Relaxed structures: Ba2CdHgS4

In Ba2CdHgS4, every S atom was replaced by O, Se or Te. Each began in the structure of Ba2CdHgS4, and the atoms and the lattice relaxed within its symmetry.

Ba2CdHgSe4 (Pmn21), held on the lattice of Ba2CdHgS4, relaxed in PBEsol (VASP):
{"group": "Pmn2_1", "cell": {"a": 4.158, "b": 7.309, "c": 14.006}, "sites": [["Ba", "2a", 0, 0.1099, 0.647], ["Ba", "2a", 0, 0.6107, 0.8607], ["Cd", "2a", 0, 0.3335, 0.0946], ["Hg", "2a", 0, 0.8494, 0.3908], ["Se", "2a", 0, 0.0088, 0.9791], ["Se", "2a", 0, 0.147, 0.2489], ["Se", "2a", 0, 0.4926, 0.5289], ["Se", "2a", 0, 0.633, 0.2501]]}
